Relaxed structures: GeSe

In GeSe, every Se atom was replaced by S or Te. Each began in the structure of GeSe, and the atoms and the lattice relaxed within its symmetry.

GeSe (Fm-3m), unstable to distortion according to a learned potential, relaxed in BLYP (Quantum ESPRESSO):
{"group": "Fm-3m", "cell": {"a": 5.813}, "sites": [["Ge", "4a", 0, 0, 0], ["Se", "4b", 0, 0, 0.5]]}

GeSe (Fm-3m), unstable to distortion according to a learned potential, relaxed in MS2 (GPAW):
{"group": "Fm-3m", "cell": {"a": 5.57}, "sites": [["Ge", "4a", 0, 0, 0], ["Se", "4b", 0, 0, 0.5]]}

GeSe (Fm-3m), unstable to distortion according to a learned potential, relaxed in LDA (SIESTA):
{"group": "Fm-3m", "cell": {"a": 5.591}, "sites": [["Ge", "4a", 0, 0, 0], ["Se", "4b", 0, 0, 0.5]]}

GeS (Fm-3m), unstable to distortion according to a learned potential, relaxed in BLYP (Quantum ESPRESSO):
{"group": "Fm-3m", "cell": {"a": 5.589}, "sites": [["Ge", "4a", 0, 0, 0], ["S", "4b", 0, 0, 0.5]]}

GeS (Fm-3m), unstable to distortion according to a learned potential, relaxed in MS2 (GPAW):
{"group": "Fm-3m", "cell": {"a": 5.38}, "sites": [["Ge", "4a", 0, 0, 0], ["S", "4b", 0, 0, 0.5]]}

GeS (Fm-3m), unstable to distortion according to a learned potential, relaxed in LDA (SIESTA):
{"group": "Fm-3m", "cell": {"a": 5.339}, "sites": [["Ge", "4a", 0, 0, 0], ["S", "4b", 0, 0, 0.5]]}

GeTe (Fm-3m), unstable to distortion according to a learned potential, relaxed in BLYP (Quantum ESPRESSO):
{"group": "Fm-3m", "cell": {"a": 6.197}, "sites": [["Ge", "4a", 0, 0, 0], ["Te", "4b", 0, 0, 0.5]]}

GeTe (Fm-3m), unstable to distortion according to a learned potential, relaxed in LDA (SIESTA):
{"group": "Fm-3m", "cell": {"a": 5.926}, "sites": [["Ge", "4a", 0, 0, 0], ["Te", "4b", 0, 0, 0.5]]}

GeS (Fm-3m), held on the lattice of GeSe, relaxed in BLYP (Quantum ESPRESSO):
{"group": "Fm-3m", "cell": {"a": 5.813}, "sites": [["Ge", "4a", 0, 0, 0], ["S", "4b", 0, 0, 0.5]]}

GeS (Fm-3m), held on the lattice of GeSe, relaxed in LDA (SIESTA):
{"group": "Fm-3m", "cell": {"a": 5.591}, "sites": [["Ge", "4a", 0, 0, 0], ["S", "4b", 0, 0, 0.5]]}
